Relaxed structures: ReFe

In ReFe, a fraction x of the Re atoms was replaced by Pt. Every composition used one cell of 8 atoms with 4 of these sites, and the atoms and the lattice relaxed.

PtFe (Pmma), spin-polarized, relaxed in PBEsol:
{"group": "Pmma", "cell": {"a": 4.335, "b": 2.68, "c": 4.602}, "sites": [["Fe", "2e", 0.25, 0, 0.6724], ["Pt", "2f", 0.25, 0.5, 0.1837]]}
